Ti3ReS5Se3 (P3m1)

Ti3ReS5Se3 was derived from Mo3ReS5Se3 (P3m1; itself made from MoS2 by substitution) by replacing Mo by Ti.

How was it computed?
The geometry is from PBE+D3(BJ) (420 eV cutoff) under symmetry constraints. Values from r2SCAN+D3(BJ)-ATM follow a separate relaxation.

Computing times, on virtual CPUs of a shared Intel Xeon (Granite Rapids) server
Method | k-points | One run
PBE+D3(BJ) | 12×12×2 | 85 s on 2 CPUs
r2SCAN+D3(BJ)-ATM | 12×12×2 | 2.8 min on 1 CPU
One run is the wall time to compute the 12-atom cell from scratch, at fixed geometry with those k-points, plus any analysis of its bands, orbitals and charges, which differs between methods.

A machine-learned potential finds that this structure, once disturbed, distorts and gains at least 7 meV per atom. The density of states is a broadened average over interpolated bands, and can be 20% or more from the value at the Fermi level itself. The formation energy's elemental references include the S8 molecule.

What does the calculation predict?
Property | PBE+D3(BJ) | r2SCAN+D3(BJ)-ATM
Formation energy (eV/atom) | −0.952 | −1.074
Volume per atom (Å³) | 19.07 | 20.11
Density of states within 0.4 eV of E_F (states/eV per atom) | 0.47 | 0.34

It has no band gap in PBE+D3(BJ), and the states at the Fermi level are mainly Ti d and Re d.

Where are the atoms?
The crystal is trigonal (P3m1). Its primitive cell in extended XYZ format, in Å:
12
Lattice="2.8826 0 -1.6643 -2.8826 0 -1.6643 0 23.8508 0" pbc="T T T"
S 0 7.298 0
S 0.961 4.512 -1.664
S 0 10.29 0
S 0.961 1.619 -1.664
S 0 19.451 0
Se 0.961 16.517 -1.664
Se 0 22.581 0
Se 0.961 13.219 -1.664
Ti 0.961 8.811 -1.664
Ti 0 14.865 0
Ti 0.961 20.877 -1.664
Re 0 3.065 0